Monoclinic BiSbSe3 from first principles

This crystal was derived from BiSbTe3 (Cc; itself made from Sb2Te3 by substitution) by replacing Te by Se.

Method
We optimised the atoms and lattice with plane-wave PBE in VASP, keeping the symmetry. We then ran the hybrid HSE06@PBE (GPAW) and GLLB-SC (GPAW) on the result.

Computing times, on virtual CPUs of a shared server
Method | k-points | One run
PBE (VASP) | 4×4×4 | not given
GLLB-SC (GPAW) | 4×4×4 | 2.8 min on 2 CPUs
HSE06@PBE (GPAW) | 2×2×2 | 93 s on 2 CPUs
One run is the wall time to compute the 10-atom cell from scratch, at fixed geometry with those k-points, plus any analysis of its bands, orbitals and charges, which differs between methods.

Spin-orbit coupling is left out of the properties listed below, though the crystal holds Bi. In PBE, the conduction edge lies off the points of symmetry and was only roughly located, which at times puts the electron mass 10% or more off.

Structure
The crystal is monoclinic (Cc). Its primitive cell in POSCAR format:
BiSbSe3
1.0
5.4339 -3.9862 0.0761
5.4339 3.9862 0.0761
-2.0814 0 7.0115
Sb Se Bi
2 6 2
Direct
0.196 0.455 0.2875
0.455 0.196 0.7875
0.884 0.7968 0.0473
0.1996 0.1295 0.458
0.1295 0.1996 0.958
0.7968 0.884 0.5473
0.3896 0.602 0.7544
0.602 0.3896 0.2544
0.539 0.8085 0.2028
0.8085 0.539 0.7028

Bi has 3 Se at 2.77 to 2.82 Å; Sb has 3 Se at 2.67 to 2.74 Å.

Properties
Property | Method and value
Band gap (eV) | PBE gives 0.69, HSE06@PBE gives 1.19, GLLB-SC gives 1.49
Formation energy (eV/atom) | PBE gives −0.240
Volume per atom (Å³) | PBE gives 30.50
Harmonic-mean electron mass (m_e) | PBE gives 0.239
Harmonic-mean hole mass (m_e) | PBE gives 0.68

In PBE the gap is indirect; the valence edge is mainly Se p; the conduction edge is mainly Bi p and Sb p. The machine-learned potential PET-MAD-S 1.6 has no result, as it relaxes the crystal to another structure.